Relaxed structures: Mg2Sc2Au2AgZn

One point defect at a time was put into Mg2Sc2Au2AgZn: Au-on-Zn antisite; Ag-on-Au antisite (site 2 of 2). The perfect cell has 32 atoms. Its lattice was held, and the atoms relaxed.

Mg2Sc2Au2AgZn (P-4m2), relaxed in r2SCAN+D3(BJ):
{"group": "P-4m2", "cell": {"a": 4.658, "c": 6.565}, "sites": [["Ag", "1a", 0, 0, 0], ["Au", "1b", 0.5, 0.5, 0], ["Au", "1d", 0, 0, 0.5], ["Mg", "2g", 0, 0.5, 0.749], ["Sc", "2g", 0, 0.5, 0.2544], ["Zn", "1c", 0.5, 0.5, 0.5]]}

A neutral Au-on-Zn antisite in Mg2Sc2Au2AgZn (P-4m2), 32-atom cell, relaxed in r2SCAN:
{"group": "I-4m2", "cell": {"a": 9.388, "c": 13.223}, "sites": [["Ag", "8g", 0.2497, 0.2497, 0], ["Au", "2a", 0, 0, 0], ["Au", "2b", 0, 0, 0.5], ["Au", "2d", 0, 0.5, 0.75], ["Au", "4f", 0, 0.5, 0.004], ["Au", "8h", 0.2463, 0.2537, 0.25], ["Mg", "8i", 0, 0.2487, 0.1249], ["Mg", "8i", 0, 0.2503, 0.6257], ["Sc", "8i", 0, 0.249, 0.3733], ["Sc", "8i", 0, 0.2512, 0.8724], ["Zn", "2c", 0, 0.5, 0.25], ["Zn", "4e", 0, 0, 0.2497]]}

A neutral Au-on-Zn antisite in Mg2Sc2Au2AgZn (P-4m2), 32-atom cell, relaxed in PBEsol:
{"group": "I-4m2", "cell": {"a": 9.326, "c": 13.13}, "sites": [["Ag", "8g", 0.2498, 0.2498, 0], ["Au", "2a", 0, 0, 0], ["Au", "2b", 0, 0, 0.5], ["Au", "2d", 0, 0.5, 0.75], ["Au", "4f", 0, 0.5, 0.0033], ["Au", "8h", 0.2469, 0.2531, 0.25], ["Mg", "8i", 0, 0.2488, 0.1247], ["Mg", "8i", 0, 0.2503, 0.6254], ["Sc", "8i", 0, 0.2492, 0.3733], ["Sc", "8i", 0, 0.2509, 0.8726], ["Zn", "2c", 0, 0.5, 0.25], ["Zn", "4e", 0, 0, 0.2499]]}

A neutral Au-on-Zn antisite in Mg2Sc2Au2AgZn (P-4m2), 32-atom cell, relaxed in r2SCAN+D3(BJ):
{"group": "I-4m2", "cell": {"a": 9.316, "c": 13.13}, "sites": [["Ag", "8g", 0.2497, 0.2497, 0], ["Au", "2a", 0, 0, 0], ["Au", "2b", 0, 0, 0.5], ["Au", "2d", 0, 0.5, 0.75], ["Au", "4f", 0, 0.5, 0.0038], ["Au", "8h", 0.2465, 0.2535, 0.25], ["Mg", "8i", 0, 0.2488, 0.125], ["Mg", "8i", 0, 0.2502, 0.6257], ["Sc", "8i", 0, 0.249, 0.3732], ["Sc", "8i", 0, 0.2508, 0.8725], ["Zn", "2c", 0, 0.5, 0.25], ["Zn", "4e", 0, 0, 0.2498]]}

A neutral Ag-on-Au antisite (site 2 of 2) in Mg2Sc2Au2AgZn (P-4m2), 32-atom cell, relaxed in r2SCAN:
{"group": "I-4m2", "cell": {"a": 9.388, "c": 13.223}, "sites": [["Ag", "2b", 0, 0, 0.5], ["Ag", "2c", 0, 0.5, 0.25], ["Ag", "2d", 0, 0.5, 0.75], ["Ag", "4e", 0, 0, 0.252], ["Au", "2a", 0, 0, 0], ["Au", "4f", 0, 0.5, 0.5004], ["Au", "8h", 0.25, 0.25, 0.75], ["Mg", "8i", 0, 0.249, 0.1239], ["Mg", "8i", 0, 0.2509, 0.6252], ["Sc", "8i", 0, 0.2495, 0.8773], ["Sc", "8i", 0, 0.2529, 0.3758], ["Zn", "8g", 0.2475, 0.2475, 0.5]]}

A neutral Ag-on-Au antisite (site 2 of 2) in Mg2Sc2Au2AgZn (P-4m2), 32-atom cell, relaxed in PBEsol:
{"group": "I-4m2", "cell": {"a": 9.326, "c": 13.13}, "sites": [["Ag", "2b", 0, 0, 0.5], ["Ag", "2c", 0, 0.5, 0.25], ["Ag", "2d", 0, 0.5, 0.75], ["Ag", "4e", 0, 0, 0.2517], ["Au", "2a", 0, 0, 0], ["Au", "4f", 0, 0.5, 0.5003], ["Au", "8h", 0.25, 0.25, 0.75], ["Mg", "8i", 0, 0.2491, 0.1243], ["Mg", "8i", 0, 0.2506, 0.6253], ["Sc", "8i", 0, 0.2496, 0.8771], ["Sc", "8i", 0, 0.2526, 0.3758], ["Zn", "8g", 0.2479, 0.2479, 0.5]]}

A neutral Ag-on-Au antisite (site 2 of 2) in Mg2Sc2Au2AgZn (P-4m2), 32-atom cell, relaxed in r2SCAN+D3(BJ):
{"group": "I-4m2", "cell": {"a": 9.316, "c": 13.13}, "sites": [["Ag", "2b", 0, 0, 0.5], ["Ag", "2c", 0, 0.5, 0.25], ["Ag", "2d", 0, 0.5, 0.75], ["Ag", "4e", 0, 0, 0.2518], ["Au", "2a", 0, 0, 0], ["Au", "4f", 0, 0.5, 0.5003], ["Au", "8h", 0.25, 0.25, 0.75], ["Mg", "8i", 0, 0.2491, 0.1239], ["Mg", "8i", 0, 0.2508, 0.625], ["Sc", "8i", 0, 0.2495, 0.8774], ["Sc", "8i", 0, 0.2526, 0.376], ["Zn", "8g", 0.2476, 0.2476, 0.5]]}
